Relaxed structures: La14InSn

One point defect at a time was put into La14InSn: La vacancy (site 2 of 5); La vacancy (site 4 of 5). The perfect cell has 32 atoms. Its lattice was held, and the atoms relaxed.

La14InSn (P4/mmm), relaxed in r2SCAN:
{"group": "P4/mmm", "cell": {"a": 7.228, "c": 10.59}, "sites": [["In", "1b", 0, 0, 0.5], ["La", "1a", 0, 0, 0], ["La", "1c", 0.5, 0.5, 0], ["La", "2e", 0, 0.5, 0.5], ["La", "2f", 0, 0.5, 0], ["La", "8r", 0.2511, 0.2511, 0.2603], ["Sn", "1d", 0.5, 0.5, 0.5]]}

La14InSn (P4/mmm), relaxed in PBEsol:
{"group": "P4/mmm", "cell": {"a": 7.099, "c": 10.188}, "sites": [["In", "1b", 0, 0, 0.5], ["La", "1a", 0, 0, 0], ["La", "1c", 0.5, 0.5, 0], ["La", "2e", 0, 0.5, 0.5], ["La", "2f", 0, 0.5, 0], ["La", "8r", 0.2512, 0.2512, 0.2572], ["Sn", "1d", 0.5, 0.5, 0.5]]}

A neutral La vacancy (site 2 of 5) in La14InSn (P4/mmm), 32-atom cell, relaxed in r2SCAN:
{"group": "I4/mmm", "cell": {"a": 10.222, "c": 21.18}, "sites": [["In", "4d", 0, 0.5, 0.25], ["La", "2b", 0, 0, 0.5], ["La", "4c", 0, 0.5, 0], ["La", "8f", 0.25, 0.25, 0.25], ["La", "8h", 0.2328, 0.2328, 0], ["La", "16n", 0, 0.2494, 0.3698], ["La", "16n", 0, 0.2577, 0.1313], ["Sn", "4e", 0, 0, 0.2483]]}

A neutral La vacancy (site 2 of 5) in La14InSn (P4/mmm), 32-atom cell, relaxed in PBEsol:
{"group": "I4/mmm", "cell": {"a": 10.04, "c": 20.376}, "sites": [["In", "4d", 0, 0.5, 0.25], ["La", "2b", 0, 0, 0.5], ["La", "4c", 0, 0.5, 0], ["La", "8f", 0.25, 0.25, 0.25], ["La", "8h", 0.2408, 0.2408, 0], ["La", "16n", 0, 0.25, 0.3706], ["La", "16n", 0, 0.2508, 0.1278], ["Sn", "4e", 0, 0, 0.2484]]}

A neutral La vacancy (site 4 of 5) in La14InSn (P4/mmm), 32-atom cell, relaxed in r2SCAN:
{"group": "Fmmm", "cell": {"a": 14.456, "b": 14.456, "c": 21.18}, "sites": [["In", "8d", 0.25, 0, 0.25], ["La", "4b", 0, 0, 0.5], ["La", "8e", 0.25, 0.25, 0], ["La", "8f", 0.25, 0.25, 0.25], ["La", "8g", 0.2205, 0, 0], ["La", "8h", 0, 0.2174, 0], ["La", "8i", 0, 0, 0.2526], ["La", "32p", 0.1209, 0.1223, 0.1331], ["La", "32p", 0.1251, 0.1265, 0.3712], ["Sn", "8c", 0, 0.25, 0.25]]}

A neutral La vacancy (site 4 of 5) in La14InSn (P4/mmm), 32-atom cell, relaxed in PBEsol:
{"group": "Fmmm", "cell": {"a": 14.199, "b": 14.199, "c": 20.376}, "sites": [["In", "8d", 0.25, 0, 0.25], ["La", "4b", 0, 0, 0.5], ["La", "8e", 0.25, 0.25, 0], ["La", "8f", 0.25, 0.25, 0.25], ["La", "8g", 0.24, 0, 0], ["La", "8h", 0, 0.2381, 0], ["La", "8i", 0, 0, 0.2527], ["La", "32p", 0.1204, 0.1222, 0.1294], ["La", "32p", 0.1265, 0.1275, 0.3711], ["Sn", "8c", 0, 0.25, 0.25]]}
